TaHfRu6 (P4/mmm)

TaHfRu6 was built from TaNbRu6 (P4/mmm; itself made from NbRu3 by substitution) by replacing Nb by Hf.

Method
The geometry is from r2SCAN (500 eV cutoff) under symmetry constraints. Values from PBEsol follow a separate relaxation.

Computing times, on virtual CPUs of a shared Intel Xeon server
Method | k-points | One run
r2SCAN | 10×10×5 | 70 s on 1 CPU
PBEsol | 10×10×5 | 90 s on 1 CPU
r2SCAN+SOC | 10×10×5 | 1.9 min on 2 CPUs
HISS+SOC | 8×8×4 | 5.1 min on 16 CPUs
HSE06 | 8×8×4 | 78 s on 6 CPUs
One run is the wall time to compute the 8-atom cell from scratch, at fixed geometry with those k-points, plus any analysis of its bands, orbitals and charges, which differs between methods.

The resistivity is only the part that phonons cause in a perfect, ordered crystal, by the Boltzmann equation with harmonic phonons and no thermal expansion. In tests, half of 74 compounds measured 1.1 to 2 times r2SCAN's value, or 1.2 to 2.1 times PBEsol's, in part from their defects. A quarter measured more, carbides often several times as much, and a few about a third less than was computed. Spin-orbit coupling is left out, and can matter with Hf or Ta: in tests with Ta, W, Re, Ir and Pt, leaving it out put the resistivity 4 to 36% low. The mean over directions is the inverse of the mean conductivity, and is near a polycrystal's value.

Properties
Property | Method and value
Formation energy (eV/atom) | r2SCAN gives −0.201, PBEsol gives −0.171
Volume per atom (Å³) | r2SCAN gives 14.81, PBEsol gives 14.59
Resistivity from phonons at 300 K (mean over directions), in μΩ cm | PBEsol gives 21.4
Bulk modulus (GPa) | PBEsol gives 278

It has no band gap in r2SCAN, and the states at the Fermi level are mainly Ru d. It has none in HISS+SOC or HSE06 either.

Stability
At 0 K, r2SCAN finds an imaginary vibration in a supercell of 256 atoms, which may only come from too few k-points, though PBEsol finds no imaginary vibration in a supercell of 256 atoms.

Structure
The crystal is tetragonal (P4/mmm). Its primitive cell in extended XYZ format, in Å:
8
Lattice="3.8972 0 0 0 3.8972 0 0 0 7.7999" pbc="T T T"
Hf 0 0 3.9
Ru 1.949 1.949 0
Ru 1.949 0 1.894
Ru 0 1.949 1.894
Ru 1.949 1.949 3.9
Ru 1.949 0 5.906
Ru 0 1.949 5.906
Ta 0 0 0